Relaxed structures: LiGaTe2

In LiGaTe2, every Li atom was replaced by Na, Cu or Ag. Each began in the structure of LiGaTe2, and the atoms and the lattice relaxed within its symmetry.

LiGaTe2 (R3m), unstable to distortion according to a learned potential, relaxed in rev-vdW-DF2 (VASP):
{"group": "R3m", "cell": {"a": 4.335, "c": 18.688}, "sites": [["Ga", "3a", 0, 0, 0.3686], ["Li", "3a", 0, 0, 0.6179], ["Te", "3a", 0, 0, 0.1089], ["Te", "3a", 0, 0, 0.9046]]}

NaGaTe2 (R3m), unstable to distortion according to a learned potential, relaxed in rev-vdW-DF2 (VASP):
{"group": "R3m", "cell": {"a": 5.11, "c": 17.077}, "sites": [["Ga", "3a", 0, 0, 0.365], ["Na", "3a", 0, 0, 0.5498], ["Te", "3a", 0, 0, 0.1247], ["Te", "3a", 0, 0, 0.9605]]}

NaGaTe2 (R3m), unstable to distortion according to a learned potential, relaxed in optB88-vdW (CP2K):
{"group": "R3m", "cell": {"a": 5.139, "c": 17.363}, "sites": [["Ga", "3a", 0, 0, 0.3665], ["Na", "3a", 0, 0, 0.5506], ["Te", "3a", 0, 0, 0.1236], ["Te", "3a", 0, 0, 0.9592]]}

CuGaTe2 (R3m), unstable to distortion according to a learned potential, relaxed in rev-vdW-DF2 (VASP):
{"group": "R3m", "cell": {"a": 4.084, "c": 19.382}, "sites": [["Cu", "3a", 0, 0, 0.6264], ["Ga", "3a", 0, 0, 0.3624], ["Te", "3a", 0, 0, 0.1094], ["Te", "3a", 0, 0, 0.9018]]}

CuGaTe2 (R3m), unstable to distortion according to a learned potential, relaxed in optB88-vdW (CP2K):
{"group": "R3m", "cell": {"a": 4.163, "c": 19.999}, "sites": [["Cu", "3a", 0, 0, 0.6244], ["Ga", "3a", 0, 0, 0.3649], ["Te", "3a", 0, 0, 0.1078], ["Te", "3a", 0, 0, 0.9029]]}

AgGaTe2 (R3m), unstable to distortion according to a learned potential, relaxed in rev-vdW-DF2 (VASP):
{"group": "R3m", "cell": {"a": 4.258, "c": 19.379}, "sites": [["Ag", "3a", 0, 0, 0.3701], ["Ga", "3a", 0, 0, 0.6333], ["Te", "3a", 0, 0, 0.1061], ["Te", "3a", 0, 0, 0.8905]]}

AgGaTe2 (R3m), unstable to distortion according to a learned potential, relaxed in optB88-vdW (CP2K):
{"group": "R3m", "cell": {"a": 4.344, "c": 19.854}, "sites": [["Ag", "3a", 0, 0, 0.6285], ["Ga", "3a", 0, 0, 0.3686], ["Te", "3a", 0, 0, 0.1086], ["Te", "3a", 0, 0, 0.8943]]}
